Relaxed structures: V2Al5

Films of V2Al5 with (100) faces were cut to different thicknesses. Each has the bulk's composition, and bare surfaces. The in-plane lattice was held at the bulk's, and all atoms relaxed.

The (100) surface of V2Al5 (P4/mbm), 4.5 Å film, relaxed in PBEsol (Quantum ESPRESSO):
7
Lattice="8.9519 0 0 0 2.6933 0 0 0 16.714" pbc="T T F"
Al 3.942 0 6.339
V 1.805 1.347 6.975
Al 6.072 0 7.853
Al 0 0 8.357
Al 2.879 0 8.861
V 7.147 1.347 9.739
Al 5.01 0 10.375

The (100) surface of V2Al5 (P4/mbm), 9.0 Å film, relaxed in PBEsol (Quantum ESPRESSO):
14
Lattice="8.9519 0 0 0 2.6933 0 0 0 21.1939" pbc="T T F"
Al 3.986 0 6.493
V 1.822 1.347 6.883
Al 6.101 0 7.981
Al 8.835 0 8.046
Al 2.69 0 8.934
V 7.329 1.347 9.887
Al 5.045 0 10.471
Al 0.569 0 10.723
V 2.853 1.347 11.307
Al 7.166 0 12.26
Al 4.359 0 13.148
Al 1.625 0 13.213
V 6.298 1.347 14.311
Al 8.462 0 14.701

The (100) surface of V2Al5 (P4/mbm), 13.4 Å film, relaxed in PBEsol (Quantum ESPRESSO):
21
Lattice="8.9519 0 0 0 2.6933 0 0 0 25.6738" pbc="T T F"
Al 3.996 0 6.56
V 1.817 1.347 6.852
Al 6.212 0 7.899
Al 8.888 0 8.108
Al 2.629 0 8.929
V 7.366 1.347 9.921
Al 5.042 0 10.273
Al 0.565 0 10.854
V 2.853 1.347 11.252
Al 7.128 0 12.288
Al 4.476 0 12.837
Al 1.824 0 13.385
V 6.099 1.347 14.422
Al 8.387 0 14.82
Al 3.91 0 15.401
V 1.586 1.347 15.753
Al 6.323 0 16.745
Al 0.064 0 17.566
Al 2.74 0 17.775
V 7.134 1.347 18.821
Al 4.956 0 19.114
